Relaxed structures: TaGeC2

The Ge and Ta atoms of TaGeC2 were arranged in different patterns on the sites that they share. All patterns used one cell of 16 atoms with 8 of these sites, and the atoms and the lattice relaxed.

TaGeC2 (P3m1), P3m1 order with 25% unlike pairs, relaxed in LDA:
{"group": "P3m1", "cell": {"a": 3.261, "c": 22.037}, "sites": [["C", "1a", 0, 0, 0.3734], ["C", "1a", 0, 0, 0.8867], ["C", "1b", "1/3", "2/3", 0.0046], ["C", "1b", "1/3", "2/3", 0.2432], ["C", "1b", "1/3", "2/3", 0.493], ["C", "1b", "1/3", "2/3", 0.7566], ["C", "1c", "2/3", "1/3", 0.1228], ["C", "1c", "2/3", "1/3", 0.6244], ["Ge", "1a", 0, 0, 0.4675], ["Ge", "1a", 0, 0, 0.9755], ["Ge", "1b", "1/3", "2/3", 0.0943], ["Ge", "1c", "2/3", "1/3", 0.2136], ["Ta", "1b", "1/3", "2/3", 0.339], ["Ta", "1b", "1/3", "2/3", 0.5914], ["Ta", "1b", "1/3", "2/3", 0.8481], ["Ta", "1c", "2/3", "1/3", 0.7179]]}

TaGeC2 (P3m1), P3m1 order with 12% unlike pairs, relaxed in LDA:
{"group": "P3m1", "cell": {"a": 3.262, "c": 21.936}, "sites": [["C", "1a", 0, 0, 0.3755], ["C", "1a", 0, 0, 0.875], ["C", "1b", "1/3", "2/3", 0.0076], ["C", "1b", "1/3", "2/3", 0.2566], ["C", "1b", "1/3", "2/3", 0.4947], ["C", "1b", "1/3", "2/3", 0.7449], ["C", "1c", "2/3", "1/3", 0.1382], ["C", "1c", "2/3", "1/3", 0.6145], ["Ge", "1a", 0, 0, 0.466], ["Ge", "1b", "1/3", "2/3", 0.3468], ["Ge", "1b", "1/3", "2/3", 0.5852], ["Ge", "1c", "2/3", "1/3", 0.2275], ["Ta", "1a", 0, 0, 0.9684], ["Ta", "1b", "1/3", "2/3", 0.0996], ["Ta", "1b", "1/3", "2/3", 0.8402], ["Ta", "1c", "2/3", "1/3", 0.7113]]}
